Relaxed structures: C12H9NOS2

Hydrostatic pressure was applied to C12H9NOS2. The atoms and the lattice relaxed at each pressure.

C12H9NOS2 (P21/c), relaxed in HSE06+D3 (VASP):
{"group": "P2_1/c", "cell": {"a": 6.801, "b": 7.376, "c": 22.118, "beta": 94.08}, "sites": [["C", "4e", 0.0922, 0.5573, 0.8315], ["C", "4e", 0.1007, 0.0624, 0.8009], ["C", "4e", 0.1788, 0.1228, 0.7479], ["C", "4e", 0.1934, 0.7491, 0.5048], ["C", "4e", 0.2107, 0.09, 0.855], ["C", "4e", 0.2332, 0.1998, 0.6532], ["C", "4e", 0.3646, 0.2108, 0.7489], ["C", "4e", 0.3949, 0.1788, 0.8573], ["C", "4e", 0.3951, 0.2413, 0.1878], ["C", "4e", 0.4283, 0.2356, 0.9698], ["C", "4e", 0.4721, 0.2374, 0.8042], ["C", "4e", 0.4959, 0.7094, 0.5841], ["H", "4e", 0.042, 0.0032, 0.1997], ["H", "4e", 0.0943, 0.5212, 0.8792], ["H", "4e", 0.1328, 0.0613, 0.3061], ["H", "4e", 0.1544, 0.0411, 0.8965], ["H", "4e", 0.1952, 0.2118, 0.6052], ["H", "4e", 0.2004, 0.6641, 0.8258], ["H", "4e", 0.2722, 0.241, 0.9768], ["H", "4e", 0.3882, 0.6915, 0.1944], ["H", "4e", 0.4807, 0.6701, 0.3282], ["N", "4e", 0.1031, 0.1167, 0.689], ["O", "4e", 0.0283, 0.74, 0.9797], ["S", "4e", 0.2405, 0.7101, 0.5824], ["S", "4e", 0.4112, 0.7323, 0.9677]]}

C12H9NOS2 (P21/c), relaxed in r2SCAN+rVV10 (our DFT code):
{"group": "P2_1/c", "cell": {"a": 6.803, "b": 7.158, "c": 21.887, "beta": 93.33}, "sites": [["C", "4e", 0.0905, 0.5556, 0.8325], ["C", "4e", 0.0985, 0.0599, 0.801], ["C", "4e", 0.1792, 0.1215, 0.7475], ["C", "4e", 0.1975, 0.7481, 0.503], ["C", "4e", 0.2071, 0.0886, 0.8557], ["C", "4e", 0.2374, 0.2001, 0.6515], ["C", "4e", 0.3662, 0.2116, 0.7481], ["C", "4e", 0.3921, 0.1798, 0.8578], ["C", "4e", 0.3989, 0.2399, 0.1864], ["C", "4e", 0.4224, 0.2354, 0.9716], ["C", "4e", 0.4718, 0.2396, 0.8039], ["C", "4e", 0.4998, 0.2104, 0.9167], ["H", "4e", 0.0445, 0.0073, 0.1995], ["H", "4e", 0.0918, 0.5188, 0.8808], ["H", "4e", 0.1315, 0.0661, 0.3065], ["H", "4e", 0.1498, 0.0387, 0.898], ["H", "4e", 0.1976, 0.6668, 0.8262], ["H", "4e", 0.2002, 0.2123, 0.603], ["H", "4e", 0.266, 0.2408, 0.9787], ["H", "4e", 0.3882, 0.6872, 0.1948], ["H", "4e", 0.4757, 0.6674, 0.3299], ["N", "4e", 0.1055, 0.1152, 0.6878], ["O", "4e", 0.0337, 0.742, 0.9779], ["S", "4e", 0.2436, 0.7107, 0.5823], ["S", "4e", 0.4191, 0.7333, 0.965]]}

C12H9NOS2 (P21/c), at 1 GPa, relaxed in HSE06+D3 (VASP):
{"group": "P2_1/c", "cell": {"a": 6.722, "b": 7.042, "c": 21.702, "beta": 93.25}, "sites": [["C", "4e", 0.0961, 0.5586, 0.8321], ["C", "4e", 0.0972, 0.0617, 0.802], ["C", "4e", 0.1792, 0.1195, 0.7476], ["C", "4e", 0.1855, 0.7487, 0.5043], ["C", "4e", 0.2084, 0.0902, 0.8566], ["C", "4e", 0.238, 0.195, 0.6506], ["C", "4e", 0.3699, 0.2063, 0.7476], ["C", "4e", 0.3973, 0.1781, 0.858], ["C", "4e", 0.4027, 0.2469, 0.1852], ["C", "4e", 0.4325, 0.238, 0.9723], ["C", "4e", 0.4783, 0.2342, 0.8034], ["C", "4e", 0.492, 0.7098, 0.583], ["H", "4e", 0.0493, 0.0022, 0.198], ["H", "4e", 0.099, 0.5138, 0.8801], ["H", "4e", 0.1452, 0.0587, 0.3044], ["H", "4e", 0.1493, 0.0432, 0.8993], ["H", "4e", 0.1985, 0.6771, 0.8277], ["H", "4e", 0.1998, 0.2076, 0.6019], ["H", "4e", 0.275, 0.2446, 0.9804], ["H", "4e", 0.3782, 0.6956, 0.1959], ["H", "4e", 0.4698, 0.6761, 0.3317], ["N", "4e", 0.1037, 0.1126, 0.6877], ["O", "4e", 0.0181, 0.7416, 0.9797], ["S", "4e", 0.2345, 0.7084, 0.5829], ["S", "4e", 0.4041, 0.7292, 0.9652]]}

C12H9NOS2 (P21/c), at 1 GPa, relaxed in r2SCAN+rVV10 (our DFT code):
{"group": "P2_1/c", "cell": {"a": 6.74, "b": 6.873, "c": 21.526, "beta": 92.72}, "sites": [["C", "4e", 0.0947, 0.5582, 0.8327], ["C", "4e", 0.0948, 0.0598, 0.8026], ["C", "4e", 0.1791, 0.1178, 0.7476], ["C", "4e", 0.1896, 0.7477, 0.5023], ["C", "4e", 0.2048, 0.0895, 0.8578], ["C", "4e", 0.2413, 0.1942, 0.6498], ["C", "4e", 0.3702, 0.2063, 0.7476], ["C", "4e", 0.3939, 0.1788, 0.859], ["C", "4e", 0.4054, 0.2468, 0.1847], ["C", "4e", 0.427, 0.2369, 0.9744], ["C", "4e", 0.477, 0.2355, 0.8037], ["C", "4e", 0.4963, 0.7097, 0.5819], ["H", "4e", 0.0519, 0.0052, 0.1973], ["H", "4e", 0.0967, 0.5125, 0.8811], ["H", "4e", 0.1448, 0.0418, 0.9011], ["H", "4e", 0.145, 0.0611, 0.3045], ["H", "4e", 0.1947, 0.6817, 0.8281], ["H", "4e", 0.2043, 0.2065, 0.6006], ["H", "4e", 0.2695, 0.2433, 0.9824], ["H", "4e", 0.3794, 0.6928, 0.1956], ["H", "4e", 0.4663, 0.675, 0.3323], ["N", "4e", 0.1056, 0.1106, 0.6873], ["O", "4e", 0.0235, 0.7434, 0.9777], ["S", "4e", 0.238, 0.7081, 0.5824], ["S", "4e", 0.4109, 0.7303, 0.9624]]}
